Relaxed structures: InNbO4

The amount of Al in InNbO4 was varied, by putting it in place of one In atom in cells of 48 and 24 atoms. In each cell the atoms and the lattice relaxed.

InNbO4 (P2/c), relaxed in r2SCAN+D3(BJ):
{"group": "P2/c", "cell": {"a": 4.849, "b": 5.778, "c": 5.14, "beta": 91.01}, "sites": [["In", "2e", 0, 0.1818, 0.75], ["Nb", "2f", 0.5, 0.3211, 0.25], ["O", "4g", 0.2406, 0.1176, 0.098], ["O", "4g", 0.2843, 0.3982, 0.5611]]}

Al substituting for In in InNbO4 (P2/c), 12.5% Al, relaxed in r2SCAN:
{"group": "C2", "cell": {"a": 13.95, "b": 11.521, "c": 9.625, "beta": 132.75}, "sites": [["Al", "2a", 0, 0.457, 0], ["In", "2a", 0, 0.9688, 0], ["In", "2b", 0, 0.4668, 0.5], ["In", "2b", 0, 0.9642, 0.5], ["In", "4c", 0.2466, 0.2832, 0.2492], ["In", "4c", 0.2477, 0.2882, 0.7477], ["Nb", "4c", 0.0012, 0.214, 0.2466], ["Nb", "4c", 0.0042, 0.7144, 0.757], ["Nb", "4c", 0.2424, 0.5365, 0.4838], ["Nb", "4c", 0.2468, 0.5329, 0.0045], ["O", "4c", 0.0689, 0.3228, 0.1838], ["O", "4c", 0.0735, 0.316, 0.6957], ["O", "4c", 0.0752, 0.8151, 0.1939], ["O", "4c", 0.0807, 0.8165, 0.7022], ["O", "4c", 0.0841, 0.5627, 0.215], ["O", "4c", 0.0953, 0.074, 0.736], ["O", "4c", 0.0957, 0.5746, 0.7384], ["O", "4c", 0.0973, 0.0752, 0.2407], ["O", "4c", 0.1528, 0.6754, 0.5056], ["O", "4c", 0.1549, 0.1747, 0.0138], ["O", "4c", 0.1572, 0.4402, 0.0477], ["O", "4c", 0.1588, 0.1763, 0.5161], ["O", "4c", 0.1607, 0.6782, 0.0183], ["O", "4c", 0.1737, 0.4353, 0.5517], ["O", "4c", 0.1738, 0.9315, 0.554], ["O", "4c", 0.1748, 0.9339, 0.0502]]}

Al substituting for In in InNbO4 (P2/c), 25% Al, relaxed in HSE06:
24
Lattice="-4.6624 0 -5.0976 4.8238 0 -5.062 4.7431 -5.7223 0.0178" pbc="T T T"
Nb 2.513 -3.907 -8.881
In 0.15 -1.002 -8.786
O 3.793 -4.944 -7.951
O 3.499 -2.232 -7.965
O 1.435 -3.425 -7.328
O 1.235 -0.612 -6.997
Nb 2.512 -1.853 -6.355
Al 4.844 -4.724 -6.332
O -1.033 -0.612 -5.703
O 3.554 -3.572 -5.461
O 3.687 -0.69 -5.491
O -1.234 -3.425 -5.371
O 1.449 -2.317 -4.761
O 5.895 -4.944 -4.713
O 6.189 -2.232 -4.699
O 1.219 -5.072 -4.579
In 0.052 -1.002 -3.914
Nb 2.432 -3.887 -3.801
O 3.645 -5.072 -3.023
O 3.415 -2.317 -2.841
O 1.311 -3.572 -2.141
O 1.177 -0.69 -2.111
In 4.763 -4.712 -1.252
Nb 2.353 -1.853 -1.247

Al substituting for In in InNbO4 (P2/c), 25% Al, relaxed in PBEsol:
24
Lattice="-4.6707 0 -5.1078 4.8224 0 -5.063 4.7466 -5.7269 0.0224" pbc="T T T"
Nb 2.506 -3.915 -8.888
In 0.146 -1.001 -8.791
O 3.497 -2.243 -7.975
O 3.794 -4.949 -7.95
O 1.424 -3.418 -7.332
O 1.23 -0.597 -6.995
Nb 2.509 -1.859 -6.359
Al 4.841 -4.735 -6.334
O -1.04 -0.597 -5.718
O 3.552 -3.568 -5.467
O 3.681 -0.682 -5.482
O -1.234 -3.418 -5.381
O 1.435 -2.327 -4.764
O 5.889 -4.949 -4.719
O 6.185 -2.243 -4.694
O 1.219 -5.089 -4.587
In 0.043 -1.001 -3.923
Nb 2.43 -3.884 -3.803
O 3.641 -5.089 -3.019
O 3.425 -2.327 -2.842
O 1.308 -3.568 -2.139
O 1.179 -0.682 -2.123
In 4.766 -4.721 -1.249
Nb 2.352 -1.859 -1.247

Al substituting for In in InNbO4 (P2/c), 25% Al, relaxed in r2SCAN:
24
Lattice="-4.6791 0 -5.1168 4.8293 0 -5.0703 4.7542 -5.7309 0.0232" pbc="T T T"
Nb 2.509 -3.924 -8.902
In 0.142 -1.004 -8.807
O 3.799 -4.959 -7.961
O 3.504 -2.24 -7.984
O 1.423 -3.425 -7.348
O 1.228 -0.599 -7.015
Nb 2.512 -1.849 -6.37
Al 4.848 -4.735 -6.344
O -1.04 -0.599 -5.719
O 3.564 -3.577 -5.475
O 3.688 -0.678 -5.491
O -1.236 -3.425 -5.386
O 1.44 -2.325 -4.773
O 5.898 -4.959 -4.726
O 6.192 -2.24 -4.703
O 1.22 -5.093 -4.597
In 0.046 -1.004 -3.926
Nb 2.433 -3.896 -3.809
O 3.647 -5.093 -3.02
O 3.427 -2.325 -2.844
O 1.303 -3.577 -2.142
O 1.179 -0.678 -2.126
In 4.773 -4.719 -1.25
Nb 2.355 -1.849 -1.247

Al substituting for In in InNbO4 (P2/c), 25% Al, relaxed in r2SCAN+D3(BJ):
24
Lattice="-4.6705 0 -5.1055 4.8174 0 -5.0564 4.7439 -5.7117 0.0246" pbc="T T T"
Nb 2.501 -3.916 -8.879
In 0.139 -1.004 -8.783
O 3.498 -2.236 -7.963
O 3.79 -4.945 -7.938
O 1.415 -3.408 -7.331
O 1.224 -0.592 -6.997
Nb 2.507 -1.841 -6.353
Al 4.836 -4.72 -6.327
O -1.04 -0.592 -5.706
O 3.558 -3.561 -5.46
O 3.676 -0.668 -5.47
O -1.231 -3.408 -5.371
O 1.433 -2.322 -4.763
O 5.881 -4.945 -4.715
O 6.174 -2.236 -4.69
O 1.219 -5.083 -4.589
In 0.044 -1.004 -3.92
Nb 2.427 -3.887 -3.798
O 3.636 -5.083 -3.008
O 3.421 -2.322 -2.834
O 1.296 -3.561 -2.137
O 1.178 -0.668 -2.126
In 4.762 -4.7 -1.246
Nb 2.347 -1.841 -1.243
